Relaxed structures: In5Al2PAs6

In In5Al2PAs6, one In atom in 10 (site 2 of 5) was replaced by Sn or Hf. All runs used one cell of 28 atoms, in which the atoms and the lattice relaxed.

In5Al2PAs6 (Imm2), relaxed in r2SCAN:
{"group": "Imm2", "cell": {"a": 4.206, "b": 4.206, "c": 41.757}, "sites": [["Al", "2b", 0, 0.5, 0.5321], ["Al", "2b", 0, 0.5, 0.9672], ["As", "2a", 0, 0, 0.1394], ["As", "2a", 0, 0, 0.4354], ["As", "2a", 0, 0, 0.5639], ["As", "2a", 0, 0, 0.7145], ["As", "2a", 0, 0, 0.86], ["As", "2a", 0, 0, 0.9996], ["In", "2b", 0, 0.5, 0.1018], ["In", "2b", 0, 0.5, 0.252], ["In", "2b", 0, 0.5, 0.3974], ["In", "2b", 0, 0.5, 0.677], ["In", "2b", 0, 0.5, 0.8224], ["P", "2a", 0, 0, 0.2872]]}

In5Al2PAs6 (Imm2), relaxed in r2SCAN+D3(BJ)-ATM:
{"group": "Imm2", "cell": {"a": 4.19, "b": 4.19, "c": 41.597}, "sites": [["Al", "2b", 0, 0.5, 0.532], ["Al", "2b", 0, 0.5, 0.9673], ["As", "2a", 0, 0, 0.1393], ["As", "2a", 0, 0, 0.4354], ["As", "2a", 0, 0, 0.5639], ["As", "2a", 0, 0, 0.7145], ["As", "2a", 0, 0, 0.86], ["As", "2a", 0, 0, 0.9996], ["In", "2b", 0, 0.5, 0.1018], ["In", "2b", 0, 0.5, 0.252], ["In", "2b", 0, 0.5, 0.3975], ["In", "2b", 0, 0.5, 0.6769], ["In", "2b", 0, 0.5, 0.8225], ["P", "2a", 0, 0, 0.2873]]}

Sn substituting for In (site 2 of 5) in In5Al2PAs6 (Imm2), 1 in 10, relaxed in r2SCAN:
28
Lattice="-4.2189 4.2173 0 -4.2194 -4.2177 0 2.1097 2.1089 21.0042" pbc="T T T"
As -4.215 0 0.034
As -0.004 0 0.034
Al -4.219 -2.109 1.388
Al -4.219 2.109 1.386
As -6.328 2.107 2.713
As -2.11 2.11 2.713
In -6.329 0 4.297
In -2.11 0 4.296
As -4.219 -0.006 5.863
As 0 0.006 5.863
In -4.219 -2.109 7.435
In -4.219 2.109 7.415
P -6.32 2.109 8.901
P -2.118 2.108 8.901
In -6.329 0 10.364
In -2.11 0 10.364
As -4.22 -0.028 11.953
As 0.001 0.028 11.953
Sn -4.219 2.109 13.577
In 0 2.109 13.565
As -2.147 -2.11 15.189
As -2.072 2.11 15.189
In -2.11 0 16.778
In -2.109 4.217 16.78
As -4.218 0.009 18.359
As -4.22 4.208 18.359
Al -4.219 2.109 19.703
Al 0 2.109 19.683

Sn substituting for In (site 2 of 5) in In5Al2PAs6 (Imm2), 1 in 10, relaxed in PBEsol:
28
Lattice="-4.2088 4.2077 0 -4.2091 -4.208 0 2.1045 2.104 20.909" pbc="T T T"
As -4.204 0 0.033
As -0.004 0 0.033
Al -4.209 -2.104 1.384
Al -4.209 2.104 1.383
As -6.312 2.103 2.709
As -2.105 2.105 2.709
In -6.313 0 4.284
In -2.104 0 4.284
As -4.209 -0.005 5.844
As 0 0.005 5.844
In -4.209 -2.104 7.408
In -4.209 2.104 7.39
P -6.307 2.105 8.865
P -2.111 2.103 8.865
In -6.313 0 10.314
In -2.104 0 10.316
As -4.21 -0.027 11.898
As 0.001 0.027 11.898
Sn -4.209 2.104 13.508
In 0 2.104 13.501
As -2.137 -2.106 15.112
As -2.072 2.106 15.112
In -2.104 0 16.694
In -2.104 4.208 16.697
As -4.207 0.008 18.266
As -4.21 4.199 18.266
Al -4.209 2.104 19.61
Al 0 2.104 19.591

Sn substituting for In (site 2 of 5) in In5Al2PAs6 (Imm2), 1 in 10, relaxed in r2SCAN+D3(BJ)-ATM:
28
Lattice="-4.2028 4.2011 0 -4.2033 -4.2016 0 2.1017 2.1008 20.9243" pbc="T T T"
As -4.198 0 0.034
As -0.005 0 0.034
Al -4.203 -2.101 1.382
Al -4.203 2.1 1.38
As -6.303 2.099 2.7
As -2.103 2.102 2.7
In -6.305 0 4.279
In -2.102 0 4.277
As -4.203 -0.007 5.839
As 0 0.007 5.839
In -4.203 -2.101 7.407
In -4.203 2.1 7.384
P -6.295 2.101 8.866
P -2.11 2.1 8.866
In -6.305 0 10.324
In -2.102 0 10.324
As -4.204 -0.028 11.908
As 0.001 0.027 11.908
Sn -4.203 2.1 13.527
In 0 2.101 13.514
As -2.14 -2.102 15.133
As -2.063 2.102 15.133
In -2.102 0 16.716
In -2.101 4.201 16.718
As -4.202 0.01 18.291
As -4.204 4.191 18.291
Al -4.203 2.1 19.63
Al 0 2.101 19.609

Hf substituting for In (site 2 of 5) in In5Al2PAs6 (Imm2), 1 in 10, spin-polarized, relaxed in r2SCAN:
28
Lattice="-4.1899 4.1927 0 -4.199 -4.2018 0 2.0995 2.1009 21.0422" pbc="T T T"
As -4.195 -0.005 0.023
As 0 0 0.023
Al -4.197 -2.103 1.383
Al -4.192 2.094 1.383
As -2.1 -2.1 2.719
As -2.095 2.096 2.719
In -6.292 -0.007 4.31
In -2.097 -0.002 4.31
As -4.195 -0.004 5.884
As 0 0 5.884
In -4.197 -2.103 7.453
In -4.192 2.094 7.455
P -2.101 -2.102 8.934
P -2.093 2.098 8.934
In -6.292 -0.007 10.412
In -2.097 -0.002 10.402
As -4.19 0.048 12.032
As -4.194 4.14 12.032
Hf -4.192 2.094 13.604
In 0.002 2.099 13.59
As -6.244 2.097 15.165
As -2.14 2.091 15.165
In -2.097 -0.002 16.789
In -2.093 4.195 16.778
As -4.197 -0.006 18.374
As -4.188 4.194 18.374
Al -4.192 2.094 19.709
Al 0.002 2.099 19.71

Hf substituting for In (site 2 of 5) in In5Al2PAs6 (Imm2), 1 in 10, spin-polarized, relaxed in PBEsol:
28
Lattice="-4.1762 4.1786 0 -4.1872 -4.1895 0 2.0936 2.0948 20.9618" pbc="T T T"
As -4.182 -0.006 0.022
As 0 0 0.022
Al -4.184 -2.098 1.382
Al -4.179 2.087 1.382
As -2.094 -2.094 2.72
As -2.088 2.089 2.72
In -6.273 -0.008 4.301
In -2.091 -0.003 4.302
As -4.182 -0.005 5.87
As 0 0 5.87
In -4.184 -2.098 7.434
In -4.179 2.087 7.434
P -6.271 2.082 8.902
P -2.087 2.091 8.902
In -6.273 -0.008 10.372
In -2.091 -0.003 10.359
As -4.176 0.051 11.982
As -4.182 4.122 11.982
Hf -4.179 2.087 13.547
In 0.003 2.092 13.532
As -6.223 2.091 15.098
As -2.135 2.082 15.098
In -2.091 -0.003 16.719
In -2.085 4.181 16.702
As -4.185 -0.006 18.294
As -4.173 4.179 18.294
Al -4.179 2.087 19.629
Al 0.003 2.092 19.63

Hf substituting for In (site 2 of 5) in In5Al2PAs6 (Imm2), 1 in 10, spin-polarized, relaxed in r2SCAN+D3(BJ)-ATM:
28
Lattice="-4.1738 4.1768 0 -4.1825 -4.1855 0 2.0912 2.0928 20.9668" pbc="T T T"
As -4.178 -0.004 0.023
As 0 0 0.023
Al -4.18 -2.095 1.377
Al -4.176 2.086 1.377
As -2.092 -2.092 2.707
As -2.087 2.088 2.707
In -6.267 -0.007 4.292
In -2.089 -0.002 4.293
As -4.178 -0.004 5.862
As 0 0 5.862
In -4.18 -2.095 7.426
In -4.176 2.086 7.427
P -2.093 -2.094 8.901
P -2.086 2.09 8.901
In -6.267 -0.007 10.373
In -2.089 -0.002 10.363
As -4.174 0.047 11.987
As -4.178 4.125 11.987
In 0.002 2.091 13.542
Hf -4.176 2.086 13.557
As -6.222 2.089 15.114
As -2.13 2.084 15.114
In -2.089 -0.002 16.731
In -2.085 4.179 16.72
As -4.18 -0.005 18.311
As -4.172 4.178 18.311
Al -4.176 2.086 19.64
Al 0.002 2.091 19.641
